Relaxed structures: Fe2Pt3Ni3

One point defect at a time was put into Fe2Pt3Ni3: Ni vacancy (site 3 of 3); H interstitial; B interstitial. The perfect cell has 32 atoms. Its lattice was held, and the atoms relaxed.

Fe2Pt3Ni3 (Pmmm), spin-polarized, relaxed in r2SCAN:
{"group": "Pmmm", "cell": {"a": 3.642, "b": 3.767, "c": 7.521}, "sites": [["Fe", "2q", 0, 0, 0.2398], ["Ni", "1b", 0.5, 0, 0], ["Ni", "1e", 0, 0.5, 0], ["Ni", "1g", 0, 0.5, 0.5], ["Pt", "1d", 0.5, 0, 0.5], ["Pt", "2t", 0.5, 0.5, 0.2404]]}

A neutral Ni vacancy (site 3 of 3) in Fe2Pt3Ni3 (Pmmm), 32-atom cell, spin-polarized, relaxed in r2SCAN:
{"group": "Fmmm", "cell": {"a": 7.534, "b": 14.567, "c": 15.043}, "sites": [["Fe", "16j", 0.25, 0.25, 0.13], ["Fe", "16n", 0.2467, 0, 0.3713], ["Ni", "4a", 0, 0, 0], ["Ni", "8c", 0, 0.25, 0.25], ["Ni", "8h", 0, 0.2499, 0], ["Ni", "8i", 0, 0, 0.2512], ["Ni", "16k", 0.25, 0.1246, 0.25], ["Pt", "16m", 0, 0.1241, 0.1299], ["Pt", "16m", 0, 0.1255, 0.3703], ["Pt", "16o", 0.2479, 0.1244, 0.5]]}

A neutral Ni vacancy (site 3 of 3) in Fe2Pt3Ni3 (Pmmm), 32-atom cell, spin-polarized, relaxed in PBEsol:
{"group": "Fmmm", "cell": {"a": 7.466, "b": 14.543, "c": 14.841}, "sites": [["Fe", "16j", 0.25, 0.25, 0.13], ["Fe", "16n", 0.248, 0, 0.3704], ["Ni", "4a", 0, 0, 0], ["Ni", "8c", 0, 0.25, 0.25], ["Ni", "8h", 0, 0.2497, 0.5], ["Ni", "8i", 0, 0, 0.2504], ["Ni", "16k", 0.25, 0.1247, 0.25], ["Pt", "16m", 0, 0.1246, 0.3704], ["Pt", "16m", 0, 0.1248, 0.1299], ["Pt", "16o", 0.2479, 0.1237, 0.5]]}

A neutral H interstitial in Fe2Pt3Ni3 (Pmmm), 32-atom cell, spin-polarized, relaxed in r2SCAN:
{"group": "Fmmm", "cell": {"a": 7.534, "b": 14.567, "c": 15.043}, "sites": [["Fe", "8i", 0, 0, 0.1366], ["Fe", "8i", 0, 0, 0.3697], ["Fe", "16m", 0, 0.2499, 0.1304], ["H", "4a", 0, 0, 0], ["Ni", "8d", 0.25, 0, 0.25], ["Ni", "8e", 0.25, 0.25, 0], ["Ni", "8f", 0.25, 0.25, 0.25], ["Ni", "8g", 0.2456, 0, 0.5], ["Ni", "16m", 0, 0.1258, 0.2501], ["Pt", "8h", 0, 0.1255, 0.5], ["Pt", "8h", 0, 0.1267, 0], ["Pt", "32p", 0.2495, 0.1252, 0.3699]]}

A neutral H interstitial in Fe2Pt3Ni3 (Pmmm), 32-atom cell, spin-polarized, relaxed in PBEsol:
{"group": "Fmmm", "cell": {"a": 7.466, "b": 14.543, "c": 14.841}, "sites": [["Fe", "8i", 0, 0, 0.1356], ["Fe", "8i", 0, 0, 0.3695], ["Fe", "16m", 0, 0.25, 0.1308], ["H", "4a", 0, 0, 0], ["Ni", "8d", 0.25, 0, 0.25], ["Ni", "8e", 0.25, 0.25, 0], ["Ni", "8f", 0.25, 0.25, 0.25], ["Ni", "8g", 0.2463, 0, 0.5], ["Ni", "16m", 0, 0.1255, 0.25], ["Pt", "8h", 0, 0.1254, 0.5], ["Pt", "8h", 0, 0.1275, 0], ["Pt", "32p", 0.2494, 0.1252, 0.3697]]}

A neutral B interstitial in Fe2Pt3Ni3 (Pmmm), 32-atom cell, spin-polarized, relaxed in r2SCAN:
{"group": "Fmmm", "cell": {"a": 7.534, "b": 14.567, "c": 15.043}, "sites": [["B", "4a", 0, 0, 0], ["Fe", "8i", 0, 0, 0.1372], ["Fe", "8i", 0, 0, 0.3692], ["Fe", "16m", 0, 0.2492, 0.367], ["Ni", "8d", 0.25, 0, 0.25], ["Ni", "8e", 0.25, 0.25, 0], ["Ni", "8f", 0.25, 0.25, 0.25], ["Ni", "8g", 0.2395, 0, 0.5], ["Ni", "16m", 0, 0.1257, 0.2502], ["Pt", "8h", 0, 0.1272, 0.5], ["Pt", "8h", 0, 0.1373, 0], ["Pt", "32p", 0.2489, 0.1252, 0.3692]]}

A neutral B interstitial in Fe2Pt3Ni3 (Pmmm), 32-atom cell, spin-polarized, relaxed in PBEsol:
{"group": "Fmmm", "cell": {"a": 7.466, "b": 14.543, "c": 14.841}, "sites": [["B", "4a", 0, 0, 0], ["Fe", "8i", 0, 0, 0.1368], ["Fe", "8i", 0, 0, 0.3691], ["Fe", "16m", 0, 0.2494, 0.3668], ["Ni", "8d", 0.25, 0, 0.25], ["Ni", "8e", 0.25, 0.25, 0], ["Ni", "8f", 0.25, 0.25, 0.25], ["Ni", "8g", 0.238, 0, 0.5], ["Ni", "16m", 0, 0.1249, 0.2499], ["Pt", "8h", 0, 0.1273, 0.5], ["Pt", "8h", 0, 0.1371, 0], ["Pt", "32p", 0.2489, 0.1253, 0.369]]}
